Relaxed structures: MoVS4

In MoVS4, one V atom in 4 was replaced by Fe, In or Sb. All runs used one cell of 24 atoms, in which the atoms and the lattice relaxed.

In substituting for V in MoVS4 (P-6m2), 1 in 4, spin-polarized, relaxed in PBE+D3(BJ) (VASP):
{"group": "P-6m2", "cell": {"a": 6.383, "c": 11.917}, "sites": [["In", "1b", 0, 0, 0.5], ["Mo", "1e", "2/3", "1/3", 0], ["Mo", "3j", 0.1667, 0.3334, 0], ["S", "2g", 0, 0, 0.1302], ["S", "2i", "2/3", "1/3", 0.3788], ["S", "6n", 0.1811, 0.3621, 0.368], ["S", "6n", 0.5002, 0.0005, 0.1299], ["V", "3k", 0.0091, 0.5045, 0.5]]}

Sb substituting for V in MoVS4 (P-6m2), 1 in 4, spin-polarized, relaxed in PBE+D3(BJ) (VASP):
{"group": "P-6m2", "cell": {"a": 6.415, "c": 11.82}, "sites": [["Mo", "1e", "2/3", "1/3", 0], ["Mo", "3j", 0.1667, 0.3334, 0], ["S", "2g", 0, 0, 0.1308], ["S", "2i", "2/3", "1/3", 0.3786], ["S", "6n", 0.1808, 0.3615, 0.3689], ["S", "6n", 0.5003, 0.0005, 0.1305], ["Sb", "1b", 0, 0, 0.5], ["V", "3k", 0.0078, 0.5039, 0.5]]}
